Computed properties of PdNiCu4 (P4/mmm)

The starting structure is a calculated one from the Alexandria database (agm005750591).

Method
Structure relaxed by r2SCAN in our DFT code. Also run on that structure: the hybrid HSE06 (our DFT code). Relaxed separately: PBEsol (our DFT code) and the machine-learned potential PET-OMat-S.

Computing times, on virtual CPUs of a shared AMD EPYC server
Method | k-points | One run
r2SCAN (our DFT code) | 14×14×4 | 52 s on 1 CPU
r2SCAN (VASP) | 14×14×4 | not given
PBEsol (our DFT code) | 14×14×4 | 34 s on 1 CPU
r2SCAN (our DFT code, second run) | 14×14×4 | 31 s on 1 CPU
HSE06 (our DFT code) | 13×13×4 | 41 s on 8 CPUs
PET-OMat-S | n/a | under 1 s on 1 CPU
One run is the wall time to compute the 6-atom cell from scratch, at fixed geometry with those k-points, plus any analysis of its bands, orbitals and charges, which differs between methods.

The properties listed below are for a state with no moment on Ni. HSE06 tends to make a metal's bands too wide and its moments too large, so a GGA is often nearer to measurement. The density of states is a broadened average over interpolated bands, and can be 20% or more from the value at the Fermi level itself.

Structure
The crystal is tetragonal (P4/mmm). Its primitive cell in POSCAR format:
PdNiCu4
1.0
2.6746 0 0
0 2.6746 0
0 0 9.9541
Ni Cu Pd
1 4 1
Direct
0 0 0
0 0 0.3169
0 0 0.6831
0.5 0.5 0.1554
0.5 0.5 0.8446
0.5 0.5 0.5

Properties
Property | r2SCAN | HSE06 | PBEsol | PET-OMat-S
Formation energy (eV/atom) | −0.011 | n/a | −0.018 | −0.028
Volume per atom (Å³) | 11.87 | n/a | 11.72 | 12.23
Bulk modulus (GPa) | n/a | n/a | 184 | 158
Density of states at E_F (states/eV per atom) | 0.44 | 0.31 | 0.48 | n/a
Shear modulus (GPa) | n/a | n/a | 54 | 50
Debye temperature from elasticity (K) | n/a | n/a | 344 | 333
Highest phonon at Γ (cm⁻¹) | n/a | n/a | 274 | 262

It has no band gap in r2SCAN. It has none in HSE06 either.

Stability
At 0 K, PBEsol finds no imaginary vibration at the zone centre.